Relaxed structures: Zr10Al6O

One point defect at a time was put into Zr10Al6O: Al vacancy; Zr vacancy (site 3 of 3); Al-on-Zr antisite (site 3 of 3). The perfect cell has 34 atoms. Its lattice was held, and the atoms relaxed.

Zr10Al6O (P-31m), relaxed in PBE (Quantum ESPRESSO):
{"group": "P-31m", "cell": {"a": 8.303, "c": 5.513}, "sites": [["Al", "6k", 0, 0.3976, 0.246], ["O", "1b", 0, 0, 0.5], ["Zr", "2c", "1/3", "2/3", 0], ["Zr", "2d", "1/3", "2/3", 0.5], ["Zr", "6k", 0, 0.2327, 0.7478]]}

A neutral Al vacancy in Zr10Al6O (P-31m), 34-atom cell, relaxed in PBE (Quantum ESPRESSO):
33
Lattice="8.3028 0 0 -4.1514 7.1904 0 0 0 11.0264" pbc="T T T"
Zr 4.4 2.471 0.09
Zr -0.188 4.616 0.09
Al 3.36 0.015 1.354
Zr 0.976 1.659 1.398
Al 2.458 4.288 1.354
Zr -3.231 5.596 1.37
Zr 2.227 7.175 1.398
O -0.044 0.077 2.726
Zr 4.355 2.484 2.696
Zr -0.177 4.661 2.696
Al 1.698 2.881 4.026
Al 0.807 7.16 4.026
Zr 1.924 0.012 4.095
Zr -0.979 1.695 4.127
Zr 3.179 5.53 4.095
Al -2.529 4.38 4.308
Zr 4.118 2.343 5.448
Zr 0.063 4.796 5.448
Zr 6.335 0.008 6.894
Zr 0.977 1.708 6.894
Al -1.686 2.92 6.89
Al 2.524 4.32 6.857
Zr -3.209 5.557 6.917
Al -0.852 7.165 6.857
O -0.012 0.02 8.282
Zr 4.09 2.329 8.337
Zr 0.09 4.813 8.337
Al -2.501 4.333 9.489
Zr -0.959 1.662 9.605
Zr 3.187 5.514 9.653
Zr -2.218 7.188 9.653
Al 1.703 2.859 9.827
Al 0.824 7.145 9.827

A neutral Zr vacancy (site 3 of 3) in Zr10Al6O (P-31m), 34-atom cell, relaxed in PBE (Quantum ESPRESSO):
{"group": "P312", "cell": {"a": 8.303, "c": 11.026}, "sites": [["Al", "6l", 0.4021, 0.0042, 0.6279], ["Al", "6l", 0.404, 0.0057, 0.1099], ["O", "2g", 0, 0, 0.2474], ["Zr", "1c", "1/3", "2/3", 0], ["Zr", "1d", "1/3", "2/3", 0.5], ["Zr", "1f", "2/3", "1/3", 0.5], ["Zr", "2h", "1/3", "2/3", 0.2437], ["Zr", "2i", "2/3", "1/3", 0.2296], ["Zr", "6l", 0.0064, 0.2307, 0.8732], ["Zr", "6l", 0.2364, 0.0006, 0.3714]]}

A neutral Al-on-Zr antisite (site 3 of 3) in Zr10Al6O (P-31m), 34-atom cell, relaxed in PBE (Quantum ESPRESSO):
{"group": "P312", "cell": {"a": 8.303, "c": 11.026}, "sites": [["Al", "1e", "2/3", "1/3", 0], ["Al", "6l", 0.0014, 0.3984, 0.6248], ["Al", "6l", 0.4045, 0.0067, 0.1185], ["O", "2g", 0, 0, 0.2475], ["Zr", "1c", "1/3", "2/3", 0], ["Zr", "1d", "1/3", "2/3", 0.5], ["Zr", "1f", "2/3", "1/3", 0.5], ["Zr", "2h", "1/3", "2/3", 0.2439], ["Zr", "2i", "2/3", "1/3", 0.2515], ["Zr", "6l", 0.0044, 0.2331, 0.8736], ["Zr", "6l", 0.2347, 0.0007, 0.3718]]}
